Computed properties of ScLaBiTiO6 (R3)

This crystal was derived from ScBi2FeO6 (R3; itself made from BiFeO3 by substitution) by replacing 50% of the Bi by La in an ordered pattern, then replacing Fe by Ti.

How was it computed?
Structure relaxed by PBEsol in the program VASP. Relaxed separately: the machine-learned potential CHGNet 0.3.0.

Computing times, on virtual CPUs of a shared server
Method | k-points | One run
PBEsol (VASP) | 7×7×7 | 4 min on 2 CPUs
CHGNet 0.3.0 | n/a | under 1 s on 1 CPU
One run is the wall time to compute the 10-atom cell from scratch, at fixed geometry with those k-points, plus any analysis of its bands, orbitals and charges, which differs between methods.

A machine-learned potential finds that this structure, once disturbed, distorts and gains at least 14 meV per atom. The density of states is a broadened average over interpolated bands, and can be 20% or more from the value at the Fermi level itself.

What does the calculation predict?
Formation energy (eV/atom): PBEsol gives −2.879
Volume per atom (Å³): PBEsol gives 12.51, CHGNet 0.3.0 gives 13.48
Bulk modulus (GPa): CHGNet 0.3.0 gives 92
Density of states at E_F (states/eV per atom): PBEsol gives 0.31

It has no band gap in PBEsol.

What is known of its stability?
At 0 K, CHGNet 0.3.0 finds no imaginary vibration in a supercell of 80 atoms.

Where are the atoms?
data_ScLaBiTiO6
_symmetry_space_group_name_H-M 'R3'
_symmetry_Int_Tables_number 146
_cell_length_a 5.723
_cell_length_b 5.723
_cell_length_c 13.23
_cell_angle_alpha 90
_cell_angle_beta 90
_cell_angle_gamma 120
loop_
_atom_site_label
_atom_site_fract_x
_atom_site_fract_y
_atom_site_fract_z
O1 0.3285 0.25 0.136
O2 0.0773 0.3204 0.2982
Sc1 0 0 0.7178
Ti1 0 0 0.2089
La1 0 0 0.4606
Bi1 0 0 0.9641